Relaxed structures: Hg4TeSO8

Sheets with different numbers of (010) layers were taken from layered Hg4TeSO8, stacked as in the bulk. Indices refer to the conventional cell of the ordered crystal (P2). Each sheet stands free in vacuum, and its atoms and in-plane lattice relaxed.

A sheet of Hg4TeSO8 (P2), 1 layer, relaxed in r2SCAN+D3(BJ) (VASP):
14
Lattice="9.5296 0.181 0 -0.0748 7.127 0 0 0 18.9417" pbc="T T F"
O 6.605 2.235 8.631
O 3.504 3.255 8.631
O 1.186 3.962 8.631
O 7.614 5.164 8.631
Hg 4.376 1.312 9.185
Hg 0.314 5.906 9.185
S 2.345 3.609 9.53
Te 7.11 3.699 9.575
Hg 9.421 1.344 9.952
Hg 4.799 6.054 9.952
O 2.01 2.437 10.342
O 2.68 4.78 10.342
O 8.502 3.174 10.671
O 5.718 4.225 10.671

A sheet of Hg4TeSO8 (P2), 1 layer, relaxed in rev-vdW-DF2 (VASP):
14
Lattice="9.6875 0.1572 0 -0.0939 7.1296 0 0 0 18.9417" pbc="T T F"
O 6.714 2.191 8.627
O 3.545 3.25 8.613
O 1.205 3.958 8.613
O 7.723 5.174 8.627
Hg 4.434 1.309 9.183
Hg 0.316 5.899 9.183
S 2.375 3.604 9.528
Te 7.219 3.683 9.574
Hg 9.547 1.32 9.959
Hg 4.89 6.045 9.959
O 2.037 2.42 10.344
O 2.713 4.788 10.344
O 8.637 3.163 10.689
O 5.801 4.202 10.689

A sheet of Hg4TeSO8 (P2), 2 layers, relaxed in r2SCAN+D3(BJ) (VASP):
28
Lattice="8.6056 -0.0942 0 -0.2582 6.2918 0 0 0 23.5549" pbc="T T F"
O 6.296 1.44 6.627
O 6.355 4.711 6.627
Te 6.325 3.075 7.357
O 7.79 3.027 8.544
O 4.86 3.123 8.544
Hg 8.304 1.063 9.237
Hg 4.346 5.087 9.237
Hg 4.041 1.206 9.831
Hg 0.004 5.039 9.831
O 0.81 3.14 10.716
O 3.234 3.105 10.716
O 6.267 1.539 11.121
O 6.383 4.611 11.121
S 2.022 3.122 11.614
Te 6.325 3.075 12.085
O 1.993 1.893 12.4
O 2.051 4.351 12.4
O 7.757 3.034 13.242
O 4.893 3.117 13.242
Hg 0.022 1.23 13.977
Hg 4.022 5.014 13.977
Hg 3.77 1.153 14.557
Hg 0.274 5.092 14.557
O 3.244 3.095 15.32
O 0.801 3.15 15.32
S 2.022 3.122 16.285
O 1.979 1.876 16.982
O 2.066 4.369 16.982

A sheet of Hg4TeSO8 (P2), 2 layers, relaxed in rev-vdW-DF2 (VASP):
28
Lattice="8.726 -0.0689 0 -0.2429 6.3251 0 0 0 23.5549" pbc="T T F"
O 6.405 1.457 6.565
O 6.441 4.765 6.565
Te 6.423 3.111 7.305
O 4.93 3.145 8.509
O 7.916 3.077 8.509
Hg 8.419 1.1 9.214
Hg 4.427 5.122 9.214
Hg 4.108 1.227 9.831
Hg 0.012 5.063 9.831
O 3.287 3.135 10.712
O 0.833 3.156 10.712
O 6.367 1.55 11.108
O 6.479 4.672 11.108
S 2.06 3.145 11.619
Te 6.423 3.111 12.08
O 2.032 1.902 12.408
O 2.088 4.389 12.408
O 4.967 3.133 13.253
O 7.879 3.089 13.253
Hg 0.02 1.246 13.982
Hg 4.1 5.044 13.982
Hg 3.825 1.167 14.584
Hg 0.295 5.124 14.584
O 3.298 3.12 15.356
O 0.822 3.171 15.356
S 2.06 3.145 16.332
O 2.013 1.886 17.032
O 2.107 4.404 17.032
